Relaxed structures: Mo2S2SeTe

One point defect at a time was put into Mo2S2SeTe: Te-on-S antisite (site 1 of 2); Se-on-S antisite (site 2 of 2); Se vacancy. The perfect cell has 36 atoms. Its lattice was held, and the atoms relaxed.

A neutral Te-on-S antisite (site 1 of 2) in Mo2S2SeTe (P-6m2), 36-atom cell, relaxed in r2SCAN+D3(BJ):
{"group": "P31m", "cell": {"a": 5.689, "c": 26.0}, "sites": [["Mo", "1a", 0, 0, 0.5019], ["Mo", "1a", 0, 0, 0.9962], ["Mo", "2b", "1/3", "2/3", 0.5018], ["Mo", "2b", "1/3", "2/3", 0.9958], ["Mo", "3c", 0, 0.3333, 0.7652], ["Mo", "3c", 0, 0.3434, 0.2388], ["S", "1a", 0, 0, 0.823], ["S", "2b", "1/3", "2/3", 0.1806], ["S", "2b", "1/3", "2/3", 0.823], ["S", "3c", 0, 0.3329, 0.9376], ["S", "3c", 0, 0.3349, 0.0543], ["Se", "1a", 0, 0, 0.3003], ["Se", "1a", 0, 0, 0.7009], ["Se", "2b", "1/3", "2/3", 0.304], ["Se", "2b", "1/3", "2/3", 0.7009], ["Te", "1a", 0, 0, 0.1668], ["Te", "3c", 0, 0.333, 0.429], ["Te", "3c", 0, 0.3334, 0.5746]]}

A neutral Te-on-S antisite (site 1 of 2) in Mo2S2SeTe (P-6m2), 36-atom cell, relaxed in rVV10:
{"group": "P31m", "cell": {"a": 5.785, "c": 26.192}, "sites": [["Mo", "1a", 0, 0, 0.502], ["Mo", "1a", 0, 0, 0.9961], ["Mo", "2b", "1/3", "2/3", 0.5019], ["Mo", "2b", "1/3", "2/3", 0.9958], ["Mo", "3c", 0, 0.3333, 0.7661], ["Mo", "3c", 0, 0.344, 0.2379], ["S", "1a", 0, 0, 0.8242], ["S", "2b", "1/3", "2/3", 0.1794], ["S", "2b", "1/3", "2/3", 0.8242], ["S", "3c", 0, 0.3329, 0.9372], ["S", "3c", 0, 0.335, 0.0546], ["Se", "1a", 0, 0, 0.3], ["Se", "1a", 0, 0, 0.7011], ["Se", "2b", "1/3", "2/3", 0.3039], ["Se", "2b", "1/3", "2/3", 0.7011], ["Te", "1a", 0, 0, 0.1653], ["Te", "3c", 0, 0.333, 0.4284], ["Te", "3c", 0, 0.3334, 0.5754]]}

A neutral Te-on-S antisite (site 1 of 2) in Mo2S2SeTe (P-6m2), 36-atom cell, relaxed in r2SCAN+rVV10:
{"group": "P31m", "cell": {"a": 5.699, "c": 26.156}, "sites": [["Mo", "1a", 0, 0, 0.5019], ["Mo", "1a", 0, 0, 0.9962], ["Mo", "2b", "1/3", "2/3", 0.5019], ["Mo", "2b", "1/3", "2/3", 0.9958], ["Mo", "3c", 0, 0.3333, 0.7652], ["Mo", "3c", 0, 0.3434, 0.2388], ["S", "1a", 0, 0, 0.8227], ["S", "2b", "1/3", "2/3", 0.1809], ["S", "2b", "1/3", "2/3", 0.8227], ["S", "3c", 0, 0.3329, 0.9378], ["S", "3c", 0, 0.3349, 0.054], ["Se", "1a", 0, 0, 0.2999], ["Se", "1a", 0, 0, 0.7012], ["Se", "2b", "1/3", "2/3", 0.3037], ["Se", "2b", "1/3", "2/3", 0.7012], ["Te", "1a", 0, 0, 0.1672], ["Te", "3c", 0, 0.333, 0.4294], ["Te", "3c", 0, 0.3334, 0.5743]]}

A neutral Se-on-S antisite (site 2 of 2) in Mo2S2SeTe (P-6m2), 36-atom cell, relaxed in r2SCAN+D3(BJ):
{"group": "P31m", "cell": {"a": 5.689, "c": 26.0}, "sites": [["Mo", "1a", 0, 0, 0.2347], ["Mo", "1a", 0, 0, 0.7659], ["Mo", "2b", "1/3", "2/3", 0.2348], ["Mo", "2b", "1/3", "2/3", 0.7659], ["Mo", "3c", 0, 0.6622, 0.9984], ["Mo", "3c", 0, 0.6667, 0.5002], ["S", "1a", 0, 0, 0.9413], ["S", "2b", "1/3", "2/3", 0.0569], ["S", "2b", "1/3", "2/3", 0.9396], ["S", "3c", 0, 0.6662, 0.1769], ["S", "3c", 0, 0.6668, 0.8238], ["Se", "1a", 0, 0, 0.0625], ["Se", "3c", 0, 0.6666, 0.7016], ["Se", "3c", 0, 0.6668, 0.2991], ["Te", "1a", 0, 0, 0.4274], ["Te", "1a", 0, 0, 0.5731], ["Te", "2b", "1/3", "2/3", 0.4274], ["Te", "2b", "1/3", "2/3", 0.5731]]}

A neutral Se-on-S antisite (site 2 of 2) in Mo2S2SeTe (P-6m2), 36-atom cell, relaxed in rVV10:
{"group": "P31m", "cell": {"a": 5.785, "c": 26.192}, "sites": [["Mo", "1a", 0, 0, 0.2337], ["Mo", "1a", 0, 0, 0.7668], ["Mo", "2b", "1/3", "2/3", 0.2338], ["Mo", "2b", "1/3", "2/3", 0.7668], ["Mo", "3c", 0, 0.6618, 0.9983], ["Mo", "3c", 0, 0.6666, 0.5003], ["S", "1a", 0, 0, 0.941], ["S", "2b", "1/3", "2/3", 0.0571], ["S", "2b", "1/3", "2/3", 0.9392], ["S", "3c", 0, 0.6662, 0.1757], ["S", "3c", 0, 0.6668, 0.825], ["Se", "1a", 0, 0, 0.0632], ["Se", "3c", 0, 0.6666, 0.7017], ["Se", "3c", 0, 0.6668, 0.2989], ["Te", "1a", 0, 0, 0.4267], ["Te", "1a", 0, 0, 0.5739], ["Te", "2b", "1/3", "2/3", 0.4267], ["Te", "2b", "1/3", "2/3", 0.5739]]}

A neutral Se-on-S antisite (site 2 of 2) in Mo2S2SeTe (P-6m2), 36-atom cell, relaxed in r2SCAN+rVV10:
{"group": "P31m", "cell": {"a": 5.699, "c": 26.156}, "sites": [["Mo", "1a", 0, 0, 0.2346], ["Mo", "1a", 0, 0, 0.7659], ["Mo", "2b", "1/3", "2/3", 0.2347], ["Mo", "2b", "1/3", "2/3", 0.7659], ["Mo", "3c", 0, 0.6622, 0.9984], ["Mo", "3c", 0, 0.6666, 0.5003], ["S", "1a", 0, 0, 0.9416], ["S", "2b", "1/3", "2/3", 0.0566], ["S", "2b", "1/3", "2/3", 0.94], ["S", "3c", 0, 0.6662, 0.1771], ["S", "3c", 0, 0.6668, 0.8235], ["Se", "1a", 0, 0, 0.0623], ["Se", "3c", 0, 0.6666, 0.7019], ["Se", "3c", 0, 0.6668, 0.2987], ["Te", "1a", 0, 0, 0.4278], ["Te", "1a", 0, 0, 0.5727], ["Te", "2b", "1/3", "2/3", 0.4278], ["Te", "2b", "1/3", "2/3", 0.5727]]}

A neutral Se vacancy in Mo2S2SeTe (P-6m2), 36-atom cell, spin-polarized, relaxed in r2SCAN+D3(BJ):
{"group": "P31m", "cell": {"a": 5.689, "c": 26.0}, "sites": [["Mo", "1a", 0, 0, 0.0002], ["Mo", "1a", 0, 0, 0.4994], ["Mo", "2b", "1/3", "2/3", 0.0003], ["Mo", "2b", "1/3", "2/3", 0.4991], ["Mo", "3c", 0, 0.3326, 0.234], ["Mo", "3c", 0, 0.3333, 0.7664], ["S", "1a", 0, 0, 0.1782], ["S", "1a", 0, 0, 0.8242], ["S", "2b", "1/3", "2/3", 0.1759], ["S", "2b", "1/3", "2/3", 0.8242], ["S", "3c", 0, 0.3331, 0.0587], ["S", "3c", 0, 0.3334, 0.9419], ["Se", "1a", 0, 0, 0.702], ["Se", "2b", "1/3", "2/3", 0.2986], ["Se", "2b", "1/3", "2/3", 0.702], ["Te", "3c", 0, 0.3326, 0.4263], ["Te", "3c", 0, 0.3336, 0.5722]]}

A neutral Se vacancy in Mo2S2SeTe (P-6m2), 36-atom cell, spin-polarized, relaxed in rVV10:
{"group": "P31m", "cell": {"a": 5.785, "c": 26.192}, "sites": [["Mo", "1a", 0, 0, 0.0007], ["Mo", "1a", 0, 0, 0.4989], ["Mo", "2b", "1/3", "2/3", 0.0008], ["Mo", "2b", "1/3", "2/3", 0.4987], ["Mo", "3c", 0, 0.3333, 0.7674], ["Mo", "3c", 0, 0.3348, 0.2328], ["S", "1a", 0, 0, 0.1774], ["S", "1a", 0, 0, 0.8256], ["S", "2b", "1/3", "2/3", 0.1745], ["S", "2b", "1/3", "2/3", 0.8256], ["S", "3c", 0, 0.333, 0.0594], ["S", "3c", 0, 0.3334, 0.942], ["Se", "1a", 0, 0, 0.7023], ["Se", "2b", "1/3", "2/3", 0.2984], ["Se", "2b", "1/3", "2/3", 0.7023], ["Te", "3c", 0, 0.3326, 0.425], ["Te", "3c", 0, 0.3336, 0.5724]]}

A neutral Se vacancy in Mo2S2SeTe (P-6m2), 36-atom cell, spin-polarized, relaxed in r2SCAN+rVV10:
{"group": "P31m", "cell": {"a": 5.699, "c": 26.156}, "sites": [["Mo", "1a", 0, 0, 0.0003], ["Mo", "1a", 0, 0, 0.4993], ["Mo", "2b", "1/3", "2/3", 0.0003], ["Mo", "2b", "1/3", "2/3", 0.4991], ["Mo", "3c", 0, 0.3329, 0.234], ["Mo", "3c", 0, 0.3333, 0.7663], ["S", "1a", 0, 0, 0.1785], ["S", "1a", 0, 0, 0.8239], ["S", "2b", "1/3", "2/3", 0.1762], ["S", "2b", "1/3", "2/3", 0.8239], ["S", "3c", 0, 0.3331, 0.0584], ["S", "3c", 0, 0.3334, 0.9422], ["Se", "1a", 0, 0, 0.7023], ["Se", "2b", "1/3", "2/3", 0.2983], ["Se", "2b", "1/3", "2/3", 0.7023], ["Te", "3c", 0, 0.3326, 0.4266], ["Te", "3c", 0, 0.3336, 0.5717]]}
